Magnetic moments of TbNi3Al9 (R32)

The starting structure is that of ErNi3Al9 (R32), with Er replaced by Tb.

Method
VASP relaxed the atoms and the lattice in PBE, with PBE PAW potentials (Al, Ni_pv, Tb_3), a 520 eV cutoff, Gaussian smearing of 0.1 eV and 5×5×5 k-points along the computed cell's own vectors. The spins are collinear and spin–orbit coupling is left out, so no moment has an orbital part. An atom's moment is the part within a sphere round it, so the atoms' moments needn't add up to the cell's.

Computing times, on virtual CPUs of a shared Intel Xeon server
Method | k-points | Work | Runs | Total CPU time
PBE (VASP) | 5×5×5 | 1 cell of 26 atoms, relaxed | 4 | 4 h
A total includes any relaxation, mostly from another method's geometry, and further runs for band edges, spin states, other properties or references, whose cells and meshes can differ.

The 4f electrons of Tb are frozen in the core, as in Tb³⁺, so no computed moment includes theirs. By Hund's rules the free ion has 9 μB, from spin and orbit together, and a crystal's field can lower that. The PBE formation energy is against the pure elements, each relaxed by the same method, and has no fitted corrections. In a test on known compounds, such values lay typically 0.05 eV per atom from measured enthalpies, and over 0.18 in one case of ten. It doesn't show whether the crystal is stable against other compounds.

Structure
The crystal is trigonal (R32). Its 26-atom cell in extended XYZ format, in Å:
26
Lattice="-3.6439 6.3114 0 3.6439 6.3114 0 -3.6439 -2.1038 -9.1501" pbc="T T T"
Al -1.201 6.337 -2.715
Al -1.244 2.103 -2.715
Al -1.244 2.104 -6.435
Al 0 4.208 -7.733
Al -3.644 6.311 -1.418
Al -2.885 0.789 -4.575
Al -4.844 4.182 -6.435
Al 0 8.415 -1.458
Al -1.518 8.415 -4.575
Al -1.2 6.336 -6.435
Al 0 4.208 -1.405
Al -3.644 2.104 -7.692
Al 1.217 2.108 0
Al -2.885 3.419 -4.575
Al -2.427 4.204 0
Al -3.644 6.311 -7.746
Al 1.21 6.311 0
Al -1.2 10.494 -2.715
Ni -2.476 8.415 -2.328
Ni -2.476 8.415 -6.822
Ni 1.238 6.27 -2.328
Ni -2.406 4.248 -2.328
Ni -2.406 4.249 -6.822
Ni -2.406 -0.041 -6.822
Tb -3.644 6.311 -4.582
Tb 0 4.208 -4.568

Spin moments in μB, without the 4f electrons of Tb, in the same order of atoms:
PBE: 0.00 0.00 0.00 0.00 0.00 0.00 0.00 0.00 0.00 0.00 0.00 0.00 0.00 0.00 0.00 0.00 0.00 0.00 0.00 0.00 0.00 0.00 0.00 0.00 0.00 0.00

Results
Net spin moment of the 26-atom cell, without the 4f electrons of Tb: PBE gives 0.00 μB
Formation energy: PBE gives −0.524 eV/atom
Volume: PBE gives 16.19 Å³ per atom

In PBE the state given has no atom with a moment of 0.1 μB or more, and no gap or one of under 0.1 eV. Its spins started with sizes of 1.5 μB on Ni. The crystal was first relaxed from a start with parallel spins, and two other patterns of signs were then tried at that geometry. Both ended with much the same moments as the first. An order that wasn't tried may lie lower. The relaxation kept the symmetry of the atoms and their starting spins. Any distortions of under 0.02 Å were then averaged out.